Relaxed structures: Ti3Sb

Films of Ti3Sb were cut with (111) or (311) faces. Each has the bulk's composition, and bare surfaces. The in-plane lattice was held at the bulk's, and all atoms relaxed.

Ti3Sb (Pm-3m), relaxed in PBEsol (Quantum ESPRESSO):
{"group": "Pm-3m", "cell": {"a": 4.101}, "sites": [["Sb", "1a", 0, 0, 0], ["Ti", "3c", 0, 0.5, 0.5]]}

The (111) surface of Ti3Sb (Pm-3m), 11.8 Å film, relaxed in PBEsol (Quantum ESPRESSO):
20
Lattice="5.7991 0 0 -2.8996 5.0222 0 0 0 22.4603" pbc="T T F"
Sb 2.9 1.674 6.225
Ti 0 1.704 6.642
Ti -1.424 4.17 6.642
Ti 1.424 4.17 6.642
Ti 1.469 0.848 8.787
Ti 4.33 0.848 8.787
Ti 2.9 3.326 8.787
Sb 0 3.348 8.942
Sb 0 0 11.23
Ti 2.9 0 11.23
Ti -1.45 2.511 11.23
Ti 1.45 2.511 11.23
Sb 2.9 1.674 13.518
Ti 0 1.696 13.674
Ti -1.43 4.174 13.674
Ti 1.43 4.174 13.674
Ti 1.475 0.852 15.818
Ti 4.324 0.852 15.818
Ti 2.9 3.319 15.818
Sb 0 3.348 16.236

The (311) surface of Ti3Sb (Pm-3m), 12.4 Å film, relaxed in PBEsol (Quantum ESPRESSO):
40
Lattice="5.7991 0 0 -2.8996 9.6168 0 0 0 24.1161" pbc="T T F"
Sb 0 7.232 6.52
Ti 1.374 2.248 6.778
Ti 4.425 2.248 6.778
Ti 2.9 7.196 6.87
Ti 0 4.512 7.598
Sb 2.9 4.466 7.592
Ti -1.486 9.348 7.81
Ti 1.486 9.348 7.81
Ti 2.9 1.852 9.034
Ti -1.445 6.548 9.031
Ti 1.445 6.548 9.031
Sb 0 1.832 9.111
Ti 1.467 4.033 10.079
Ti 4.332 4.033 10.079
Sb 0 8.746 10.213
Ti 2.9 8.709 10.156
Ti 1.462 1.261 11.444
Ti 4.337 1.261 11.444
Sb 2.9 6.123 11.526
Ti 0 6.16 11.551
Sb 0 3.494 12.59
Ti 2.9 3.456 12.565
Ti -1.438 8.356 12.672
Ti 1.438 8.356 12.672
Sb 2.9 0.871 13.903
Ti 0 0.908 13.96
Ti -1.432 5.583 14.037
Ti 1.432 5.583 14.037
Sb 2.9 7.785 15.006
Ti 1.454 3.069 15.085
Ti 4.345 3.069 15.085
Ti 0 7.765 15.082
Ti 1.414 0.269 16.306
Ti 4.385 0.269 16.306
Ti 2.9 5.105 16.518
Sb 0 5.151 16.524
Ti 0 2.421 17.246
Ti -1.526 7.369 17.338
Ti 1.526 7.369 17.338
Sb 2.9 2.385 17.596
